Relaxed structures: TiRu

Biaxial strain was applied to TiRu in the (110) plane. Positive strain is tensile. The atoms and the rest of the lattice relaxed, so that the only stress is the imposed one.

TiRu (Pm-3m), +1% biaxial strain in the (110) plane, relaxed in PBEsol (our DFT code):
{"group": "Cmmm", "cell": {"a": 4.271, "b": 4.351, "c": 3.077}, "sites": [["Ru", "2c", 0, 0.5, 0.5], ["Ti", "2a", 0, 0, 0]]}

TiRu (Pm-3m), +1% biaxial strain in the (110) plane, relaxed in PBE (CP2K):
{"group": "Cmmm", "cell": {"a": 4.328, "b": 4.408, "c": 3.117}, "sites": [["Ru", "2c", 0, 0.5, 0.5], ["Ti", "2a", 0, 0, 0]]}

TiRu (Pm-3m), +2% biaxial strain in the (110) plane, relaxed in PBEsol (our DFT code):
{"group": "Cmmm", "cell": {"a": 4.235, "b": 4.394, "c": 3.107}, "sites": [["Ru", "2c", 0, 0.5, 0.5], ["Ti", "2a", 0, 0, 0]]}

TiRu (Pm-3m), +2% biaxial strain in the (110) plane, relaxed in PBE (CP2K):
{"group": "Cmmm", "cell": {"a": 4.292, "b": 4.452, "c": 3.148}, "sites": [["Ru", "2c", 0, 0.5, 0.5], ["Ti", "2a", 0, 0, 0]]}

TiRu (Pm-3m), +3% biaxial strain in the (110) plane, relaxed in PBEsol (our DFT code):
{"group": "Cmmm", "cell": {"a": 4.2, "b": 4.437, "c": 3.138}, "sites": [["Ru", "2c", 0, 0.5, 0.5], ["Ti", "2a", 0, 0, 0]]}

TiRu (Pm-3m), +3% biaxial strain in the (110) plane, relaxed in r2SCAN (our DFT code):
{"group": "Cmmm", "cell": {"a": 4.23, "b": 4.467, "c": 3.159}, "sites": [["Ru", "2c", 0, 0.5, 0.5], ["Ti", "2a", 0, 0, 0]]}

TiRu (Pm-3m), +3% biaxial strain in the (110) plane, relaxed in PBE (CP2K):
{"group": "Cmmm", "cell": {"a": 4.257, "b": 4.496, "c": 3.179}, "sites": [["Ru", "2c", 0, 0.5, 0.5], ["Ti", "2a", 0, 0, 0]]}

TiRu (Pm-3m), +3% biaxial strain in the (110) plane, other dimensions held, relaxed in PBEsol (our DFT code):
{"group": "Cmmm", "cell": {"a": 4.308, "b": 4.437, "c": 3.138}, "sites": [["Ru", "2c", 0, 0.5, 0.5], ["Ti", "2a", 0, 0, 0]]}

TiRu (Pm-3m), +3% biaxial strain in the (110) plane, other dimensions held, relaxed in PBE (CP2K):
{"group": "Cmmm", "cell": {"a": 4.365, "b": 4.496, "c": 3.179}, "sites": [["Ru", "2c", 0, 0.5, 0.5], ["Ti", "2a", 0, 0, 0]]}
